Relaxed structures: WTi8CrC10

One point defect at a time was put into WTi8CrC10: Ti vacancy (site 2 of 4); W-on-Ti antisite (site 2 of 4); Cr-on-Ti antisite (site 3 of 4). The perfect cell has 40 atoms. Its lattice was held, and the atoms relaxed.

WTi8CrC10 (C2/m), spin-polarized, relaxed in r2SCAN:
{"group": "C2/m", "cell": {"a": 24.976, "b": 3.056, "c": 5.275, "beta": 94.09}, "sites": [["C", "4i", 0.0486, 0.5, 0.8487], ["C", "4i", 0.0489, 0, 0.3469], ["C", "4i", 0.1492, 0, 0.0484], ["C", "4i", 0.1493, 0.5, 0.5501], ["C", "4i", 0.2498, 0.5, 0.2501], ["Cr", "2a", 0, 0, 0], ["Ti", "4i", 0.0988, 0.5, 0.1971], ["Ti", "4i", 0.1005, 0, 0.7016], ["Ti", "4i", 0.2, 0.5, 0.9003], ["Ti", "4i", 0.2, 0, 0.3993], ["W", "2d", 0, 0.5, 0.5]]}

A neutral Ti vacancy (site 2 of 4) in WTi8CrC10 (C2/m), 40-atom cell, spin-polarized, relaxed in r2SCAN:
39
Lattice="-0.3746 3.0562 5.2616 0.3746 3.0562 -5.2616 -12.488 -1.5281 0.0038" pbc="T T T"
Cr 0.371 3.054 -5.258
Ti -2.296 3.032 -3.703
C -11.024 1.527 -3.438
Ti -7.215 1.528 -3.178
C -3.474 1.528 -2.843
C -8.609 3.054 -2.366
Ti -4.852 3.062 -2.097
C -1.079 3.058 -1.823
Ti -9.84 1.529 -1.572
C -6.126 1.528 -1.309
Ti -2.405 1.528 -1.042
Ti -2.449 4.584 -1.023
C -11.23 -0.001 -0.789
C -11.229 3.058 -0.793
Ti -7.407 -0.022 -0.505
Ti -7.407 3.078 -0.505
C -3.647 0.037 -0.269
C -3.647 3.02 -0.27
Cr -12.486 1.529 0.01
C -8.797 1.528 0.254
C -8.767 4.584 0.259
Ti -5.04 1.528 0.535
C -1.247 1.528 0.792
C -1.268 4.584 0.79
Ti -10.081 0 1.043
Ti -10.075 3.057 1.042
C -6.388 0.041 1.339
C -6.388 3.015 1.339
Ti -2.671 3.081 1.559
C -11.399 1.529 1.824
Ti -7.647 1.528 2.106
C -3.923 1.528 2.37
W -0.217 1.527 2.62
W -0.191 4.585 2.619
C -8.982 3.059 2.895
Ti -5.227 3.05 3.164
C -1.455 3.055 3.437
Ti -10.238 1.527 3.691
C -6.563 1.528 3.901

A neutral W-on-Ti antisite (site 2 of 4) in WTi8CrC10 (C2/m), 40-atom cell, spin-polarized, relaxed in r2SCAN:
40
Lattice="-0.3746 3.0562 5.2616 0.3746 3.0562 -5.2616 -12.488 -1.5281 0.0038" pbc="T T T"
C -5.959 3.048 -3.947
Ti -2.229 3.059 -3.691
C -11.022 1.528 -3.432
Ti -7.283 1.528 -3.155
C -3.529 1.528 -2.899
W -12.296 0 -2.618
W -12.292 3.056 -2.626
C -8.588 3.054 -2.364
Ti -4.842 3.055 -2.099
C -1.094 3.056 -1.824
Ti -9.863 1.529 -1.566
C -6.143 1.528 -1.314
C -6.141 4.584 -1.306
Ti -2.411 1.528 -1.037
Ti -2.376 4.584 -1.039
C -11.219 -0.001 -0.791
C -11.218 3.058 -0.794
Ti -7.468 0.003 -0.525
Ti -7.469 3.053 -0.525
C -3.716 -0.007 -0.253
C -3.716 3.063 -0.253
Cr -0.003 3.055 0.002
C -8.779 1.529 0.257
C -8.776 4.584 0.258
Ti -5.032 1.528 0.527
W -5.04 4.584 0.527
C -1.276 1.528 0.796
C -1.278 4.584 0.794
Ti -10.1 0.003 1.039
Ti -10.101 3.054 1.04
C -6.334 3.064 1.314
Ti -2.605 3.053 1.572
C -11.392 1.528 1.831
Ti -7.628 1.528 2.105
C -3.898 1.528 2.367
C -8.963 3.058 2.897
Ti -5.217 3.057 3.163
C -1.471 3.056 3.435
Ti -10.242 1.529 3.692
Cr -0.38 3.057 5.257

A neutral Cr-on-Ti antisite (site 3 of 4) in WTi8CrC10 (C2/m), 40-atom cell, spin-polarized, relaxed in r2SCAN:
40
Lattice="-0.3746 3.0562 5.2616 0.3746 3.0562 -5.2616 -12.488 -1.5281 0.0038" pbc="T T T"
Cr -12.106 1.528 -5.253
C -5.98 3.044 -3.939
Ti -2.252 3.057 -3.689
C -11.008 1.528 -3.432
Cr -7.265 1.528 -3.164
C -3.534 1.528 -2.893
W -12.293 3.059 -2.621
C -8.574 3.048 -2.372
Ti -4.863 3.051 -2.104
C -1.092 3.056 -1.826
Ti -9.854 1.528 -1.578
C -6.158 1.528 -1.329
Ti -2.403 1.529 -1.037
Ti -2.406 4.585 -1.036
C -11.21 0.001 -0.791
C -11.211 3.055 -0.791
Ti -7.457 0.002 -0.522
Ti -7.457 3.054 -0.522
C -3.712 0 -0.255
C -3.712 3.056 -0.254
Cr -0.006 3.055 0
C -8.772 1.528 0.257
C -8.766 4.584 0.27
Ti -5.06 1.528 0.526
Ti -5.051 4.585 0.532
C -1.268 1.528 0.797
C -1.268 4.584 0.798
Ti -10.083 -0.006 1.043
Ti -10.083 3.061 1.043
C -6.355 3.069 1.323
Ti -2.628 3.056 1.571
C -11.389 1.528 1.83
Ti -7.646 1.528 2.102
C -3.902 1.529 2.369
W -12.667 3.053 2.639
C -8.949 3.064 2.89
Ti -5.237 3.062 3.158
C -1.463 3.057 3.439
Ti -10.201 1.528 3.695
C -6.531 1.528 3.946
